Relaxed structures: Ca2VO3

In Ca2VO3, one O atom in 24 (site 1 of 2) was replaced by N or Cl. All runs used one cell of 48 atoms, in which the atoms and the lattice relaxed.

Ca2VO3 (Immm), spin-polarized, relaxed in r2SCAN+D3(BJ)-ATM:
{"group": "Immm", "cell": {"a": 3.249, "b": 4.613, "c": 9.714}, "sites": [["Ca", "4i", 0, 0, 0.3338], ["O", "2d", 0, 0.5, 0], ["O", "4j", 0, 0.5, 0.347], ["V", "2a", 0, 0, 0]]}

N substituting for O (site 1 of 2) in Ca2VO3 (Immm), 1 in 24, spin-polarized, relaxed in HSE06:
48
Lattice="-1.6336 -6.9542 -4.8888 -1.6336 -6.9542 4.8888 -8.1673 2.3179 4.8888" pbc="T T T"
O -3.215 -6.949 -3.432
Ca -4.899 -6.959 -1.612
Ca -1.64 -6.951 -1.612
O -4.922 -4.638 -1.495
O -1.641 -4.639 -1.482
V -3.269 -13.658 0
N -3.268 -11.752 0
V -3.264 -9.358 0
O -6.53 -6.949 0
O -3.272 -6.947 0
V -6.544 -4.626 0
V -3.271 -4.638 0
O -3.262 -2.306 0
O -8.149 -9.28 1.5
O -4.895 -9.268 1.509
O -8.226 -4.632 1.457
O -4.922 -4.638 1.495
O -1.641 -4.639 1.482
Ca -4.918 -11.574 1.641
Ca -8.175 -6.958 1.605
Ca -4.899 -6.959 1.612
Ca -1.64 -6.951 1.612
Ca -8.151 -2.303 1.641
Ca -4.896 -2.314 1.615
Ca -1.619 -2.326 1.607
Ca -9.785 -9.258 3.248
Ca -3.285 -4.619 3.247
Ca -6.53 -9.268 3.274
Ca -3.253 -9.28 3.281
Ca -6.539 -4.637 3.271
Ca -6.541 -0.004 3.283
O -9.795 -6.952 3.381
O -6.528 -6.949 3.379
O -3.215 -6.949 3.432
O -6.516 -2.326 3.389
O -3.261 -2.314 3.379
O -8.153 -9.267 4.889
V -8.165 -6.957 4.889
V -4.894 -6.943 4.889
O -8.169 -4.651 4.889
O -4.921 -4.637 4.889
V -8.167 -2.327 4.889
V -4.897 -2.325 4.889
O -8.162 -0.08 4.889
O -9.795 -6.952 6.396
O -6.528 -6.949 6.399
Ca -6.539 -4.637 6.507
O -8.226 -4.632 8.321

N substituting for O (site 1 of 2) in Ca2VO3 (Immm), 1 in 24, spin-polarized, relaxed in PBEsol:
48
Lattice="-1.607 -6.8893 -4.8228 -1.607 -6.8893 4.8228 -8.0354 2.2965 4.8228" pbc="T T T"
O -3.172 -6.875 -3.41
Ca -4.815 -6.888 -1.595
Ca -1.62 -6.883 -1.597
O -4.85 -4.587 -1.446
O -1.61 -4.595 -1.434
V -3.217 -13.431 0
N -3.214 -11.536 0
V -3.21 -9.478 0
O -6.424 -6.889 0
O -3.221 -6.737 0
V -6.439 -4.566 0
V -3.221 -4.577 0
O -3.206 -2.254 0
O -8.003 -9.195 1.446
O -4.791 -9.188 1.444
O -8.093 -4.582 1.413
O -4.85 -4.587 1.446
O -1.61 -4.595 1.434
Ca -8.042 -6.894 1.59
Ca -4.815 -6.888 1.595
Ca -1.62 -6.883 1.597
Ca -4.813 -2.289 1.604
Ca -1.591 -2.306 1.596
Ca -4.849 -11.471 1.652
Ca -8.008 -2.289 1.653
Ca -9.615 -9.179 3.17
Ca -6.42 -9.178 3.219
Ca -3.198 -9.195 3.227
Ca -6.439 -4.598 3.216
Ca -3.242 -4.581 3.17
Ca -6.435 -0.005 3.232
O -9.658 -6.895 3.38
O -6.428 -6.887 3.357
O -3.172 -6.875 3.41
O -6.396 -2.306 3.377
O -3.184 -2.299 3.379
O -8.023 -9.185 4.823
V -8.037 -6.902 4.823
V -4.821 -6.875 4.823
O -8.042 -4.644 4.823
O -4.838 -4.588 4.823
V -8.03 -2.325 4.823
V -4.808 -2.331 4.823
O -8.029 -0.187 4.823
O -9.658 -6.895 6.266
O -6.428 -6.887 6.288
Ca -6.439 -4.598 6.43
O -8.093 -4.582 8.232

N substituting for O (site 1 of 2) in Ca2VO3 (Immm), 1 in 24, spin-polarized, relaxed in r2SCAN:
48
Lattice="-1.6299 -6.9443 -4.8773 -1.6299 -6.9443 4.8773 -8.1496 2.3147 4.8773" pbc="T T T"
O -3.213 -6.936 -3.427
Ca -4.886 -6.949 -1.613
Ca -1.637 -6.942 -1.613
O -4.912 -4.63 -1.484
O -1.637 -4.633 -1.472
V -3.262 -13.621 0
N -3.261 -11.711 0
V -3.257 -9.376 0
O -6.515 -6.939 0
O -3.264 -6.926 0
V -6.529 -4.617 0
V -3.264 -4.63 0
O -3.254 -2.3 0
O -8.129 -9.266 1.488
O -4.882 -9.257 1.498
O -8.205 -4.622 1.451
O -4.912 -4.63 1.484
O -1.637 -4.633 1.472
Ca -4.912 -11.557 1.649
Ca -8.156 -6.947 1.606
Ca -4.886 -6.949 1.613
Ca -1.637 -6.942 1.613
Ca -8.13 -2.3 1.649
Ca -4.886 -2.31 1.616
Ca -1.616 -2.322 1.609
Ca -9.76 -9.245 3.228
Ca -3.282 -4.613 3.228
Ca -6.516 -9.254 3.261
Ca -3.246 -9.266 3.268
Ca -6.527 -4.631 3.257
Ca -6.526 -0.003 3.271
O -9.775 -6.943 3.382
O -6.515 -6.94 3.378
O -3.213 -6.936 3.427
O -6.499 -2.322 3.39
O -3.252 -2.312 3.38
O -8.138 -9.254 4.877
V -8.148 -6.947 4.877
V -4.886 -6.932 4.877
O -8.151 -4.651 4.877
O -4.909 -4.629 4.877
V -8.148 -2.326 4.877
V -4.885 -2.325 4.877
O -8.145 -0.103 4.877
O -9.775 -6.943 6.373
O -6.515 -6.94 6.377
Ca -6.527 -4.631 6.497
O -8.205 -4.622 8.303

N substituting for O (site 1 of 2) in Ca2VO3 (Immm), 1 in 24, spin-polarized, relaxed in r2SCAN+D3(BJ)-ATM:
48
Lattice="-1.6244 -6.9211 -4.8616 -1.6244 -6.9211 4.8616 -8.1224 2.3071 4.8616" pbc="T T T"
O -3.204 -6.914 -3.415
Ca -4.869 -6.925 -1.611
Ca -1.631 -6.919 -1.61
O -4.895 -4.615 -1.479
O -1.631 -4.617 -1.467
V -3.251 -13.585 0
N -3.25 -11.675 0
V -3.246 -9.339 0
O -6.492 -6.916 0
O -3.253 -6.907 0
V -6.507 -4.602 0
V -3.254 -4.613 0
O -3.244 -2.294 0
O -8.175 -4.608 1.448
O -8.102 -9.234 1.482
O -4.865 -9.225 1.492
O -4.895 -4.615 1.479
O -1.631 -4.617 1.467
Ca -4.895 -11.519 1.645
Ca -8.127 -6.924 1.603
Ca -4.869 -6.925 1.611
Ca -1.631 -6.919 1.61
Ca -8.103 -2.293 1.645
Ca -4.87 -2.302 1.613
Ca -1.611 -2.314 1.607
Ca -9.728 -9.214 3.217
Ca -6.494 -9.223 3.249
Ca -6.505 -4.615 3.244
Ca -3.27 -4.598 3.216
Ca -3.235 -9.235 3.255
Ca -6.503 -0.002 3.258
O -9.743 -6.919 3.372
O -6.493 -6.917 3.368
O -3.204 -6.914 3.415
O -6.478 -2.313 3.379
O -3.241 -2.304 3.369
O -8.112 -9.223 4.862
V -8.121 -6.924 4.862
V -4.87 -6.909 4.862
O -8.124 -4.634 4.862
O -4.892 -4.613 4.862
V -8.121 -2.318 4.862
V -4.867 -2.317 4.862
O -8.117 -0.091 4.862
O -9.743 -6.919 6.351
O -6.493 -6.917 6.356
Ca -6.505 -4.615 6.479
O -8.175 -4.608 8.276

Cl substituting for O (site 1 of 2) in Ca2VO3 (Immm), 1 in 24, spin-polarized, relaxed in HSE06:
48
Lattice="-1.6495 -7.0668 -4.9002 -1.6495 -7.0668 4.9002 -8.2356 2.3528 4.9002" pbc="T T T"
O -3.347 -7.058 -3.366
Ca -1.65 -7.059 -1.66
Ca -4.978 -7.077 -1.623
O -4.981 -4.704 -1.482
O -1.669 -4.737 -1.523
Cl -3.287 -11.535 0
V -6.569 -9.437 0
V -3.291 -9.174 0
O -6.6 -7.062 0
O -3.306 -6.997 0
V -6.611 -4.692 0
V -3.295 -4.728 0
O -3.284 -2.372 0
V -0.012 -0.016 0
O -8.17 -9.463 1.495
O -4.942 -9.395 1.522
O -8.202 -4.696 1.537
O -4.981 -4.704 1.482
O -1.669 -4.737 1.523
Ca -8.255 -7.052 1.582
Ca -4.978 -7.077 1.623
Ca -1.618 -2.365 1.603
Ca -4.919 -2.33 1.606
Ca -1.65 -7.059 1.66
Ca -5.091 -11.792 1.775
Ca -8.079 -2.367 1.785
Ca -9.729 -9.434 3.116
Ca -3.441 -4.725 3.125
Ca -6.569 -9.397 3.294
Ca -3.268 -9.432 3.297
Ca -6.606 -4.753 3.296
Ca -6.606 0.015 3.319
O -6.6 -7.075 3.389
O -3.347 -7.058 3.366
O -9.877 -7.038 3.374
O -6.521 -2.396 3.405
O -3.293 -2.328 3.378
O -8.247 -9.41 4.9
V -8.256 -7.056 4.9
V -4.93 -7.067 4.9
O -8.25 -4.764 4.9
O -4.928 -4.733 4.9
V -8.235 -2.444 4.9
O -8.227 -0.391 4.9
O -6.6 -7.075 6.412
O -9.877 -7.038 6.427
Ca -6.606 -4.753 6.504
O -8.202 -4.696 8.263

Cl substituting for O (site 1 of 2) in Ca2VO3 (Immm), 1 in 24, spin-polarized, relaxed in PBEsol:
48
Lattice="-1.6222 -6.9717 -4.8386 -1.6222 -6.9717 4.8386 -8.1007 2.3215 4.8386" pbc="T T T"
O -3.26 -6.963 -3.367
Ca -4.888 -6.979 -1.612
Ca -1.622 -6.967 -1.636
O -1.634 -4.665 -1.464
O -4.91 -4.641 -1.43
Cl -3.238 -11.396 0
V -6.454 -9.311 0
V -3.238 -9.056 0
O -6.487 -6.968 0
O -3.251 -6.892 0
V -3.241 -4.685 0
V -6.515 -4.628 0
O -3.227 -2.308 0
V -0.007 -0.017 0
O -8.035 -9.327 1.439
O -4.91 -4.641 1.43
O -4.861 -9.272 1.478
O -1.634 -4.665 1.464
O -8.097 -4.64 1.476
Ca -8.11 -6.966 1.579
Ca -4.888 -6.979 1.612
Ca -1.622 -6.967 1.636
Ca -4.844 -2.301 1.59
Ca -1.598 -2.331 1.598
Ca -5.003 -11.626 1.765
Ca -7.956 -2.337 1.77
Ca -9.578 -9.308 3.069
Ca -3.381 -4.655 3.073
Ca -6.466 -9.273 3.249
Ca -3.22 -9.303 3.24
Ca -6.498 -4.685 3.246
Ca -6.488 0.005 3.259
O -9.714 -6.952 3.362
O -6.491 -6.978 3.376
O -3.26 -6.963 3.367
O -6.413 -2.356 3.399
O -3.239 -2.3 3.361
O -8.119 -9.306 4.839
V -8.123 -6.95 4.839
V -4.843 -6.965 4.839
O -8.115 -4.718 4.839
O -4.845 -4.658 4.839
V -8.1 -2.402 4.839
O -8.093 -0.374 4.839
O -9.714 -6.952 6.315
O -6.491 -6.978 6.301
Ca -6.498 -4.685 6.431
O -8.097 -4.64 8.201

Cl substituting for O (site 1 of 2) in Ca2VO3 (Immm), 1 in 24, spin-polarized, relaxed in r2SCAN:
48
Lattice="-1.6449 -7.0524 -4.8884 -1.6449 -7.0524 4.8884 -8.2136 2.3483 4.8884" pbc="T T T"
O -3.323 -7.041 -3.373
Ca -1.646 -7.046 -1.654
Ca -4.96 -7.061 -1.623
O -4.973 -4.694 -1.468
O -1.663 -4.724 -1.507
Cl -3.28 -11.523 0
V -6.549 -9.417 0
V -3.282 -9.161 0
O -6.579 -7.048 0
O -3.297 -6.977 0
V -6.598 -4.682 0
V -3.287 -4.718 0
O -3.274 -2.362 0
V -0.011 -0.014 0
O -8.146 -9.441 1.48
O -4.928 -9.377 1.514
O -8.195 -4.687 1.518
O -4.973 -4.694 1.468
O -1.663 -4.724 1.507
Ca -4.96 -7.061 1.623
Ca -8.231 -7.041 1.583
Ca -1.613 -2.359 1.604
Ca -4.908 -2.325 1.606
Ca -1.646 -7.046 1.654
Ca -5.077 -11.762 1.776
Ca -8.061 -2.36 1.785
Ca -9.706 -9.412 3.103
Ca -3.432 -4.71 3.112
Ca -6.553 -9.378 3.282
Ca -3.258 -9.411 3.285
Ca -6.59 -4.742 3.283
Ca -6.586 0.012 3.305
O -6.581 -7.059 3.387
O -9.849 -7.027 3.372
O -3.323 -7.041 3.373
O -6.501 -2.389 3.408
O -3.283 -2.324 3.374
O -8.227 -9.397 4.888
V -8.233 -7.04 4.888
V -4.915 -7.048 4.888
O -8.229 -4.766 4.888
O -4.916 -4.72 4.888
V -8.212 -2.442 4.888
O -8.204 -0.398 4.888
O -6.581 -7.059 6.39
O -9.849 -7.027 6.404
Ca -6.59 -4.742 6.494
O -8.195 -4.687 8.258

Cl substituting for O (site 1 of 2) in Ca2VO3 (Immm), 1 in 24, spin-polarized, relaxed in r2SCAN+D3(BJ)-ATM:
48
Lattice="-1.6395 -7.025 -4.873 -1.6395 -7.025 4.873 -8.1867 2.3391 4.873" pbc="T T T"
O -3.312 -7.014 -3.363
Ca -1.64 -7.019 -1.65
Ca -4.944 -7.033 -1.619
O -4.959 -4.675 -1.462
O -1.656 -4.705 -1.502
Cl -3.269 -11.487 0
V -6.525 -9.381 0
V -3.27 -9.128 0
O -6.557 -7.021 0
O -3.286 -6.947 0
V -6.579 -4.663 0
V -3.277 -4.699 0
O -3.264 -2.351 0
V -0.011 -0.016 0
O -8.118 -9.404 1.473
O -4.91 -9.342 1.509
O -8.17 -4.669 1.513
O -4.959 -4.675 1.463
O -1.656 -4.705 1.502
Ca -8.203 -7.013 1.58
Ca -4.944 -7.033 1.619
Ca -4.893 -2.317 1.602
Ca -1.609 -2.349 1.6
Ca -1.64 -7.019 1.65
Ca -5.059 -11.715 1.772
Ca -8.036 -2.349 1.781
Ca -9.675 -9.374 3.092
Ca -3.42 -4.69 3.101
Ca -3.248 -9.373 3.273
Ca -6.532 -9.342 3.271
Ca -6.568 -4.722 3.271
Ca -6.564 0.012 3.293
O -9.817 -7.001 3.363
O -6.56 -7.032 3.377
O -3.312 -7.014 3.363
O -6.478 -2.379 3.4
O -3.271 -2.317 3.364
O -8.202 -9.359 4.873
V -8.206 -7.015 4.873
V -4.9 -7.022 4.873
O -8.202 -4.747 4.873
O -4.899 -4.7 4.873
V -8.184 -2.434 4.873
O -8.177 -0.392 4.873
O -9.817 -7.001 6.383
O -6.56 -7.032 6.369
Ca -6.568 -4.722 6.475
O -8.17 -4.669 8.233
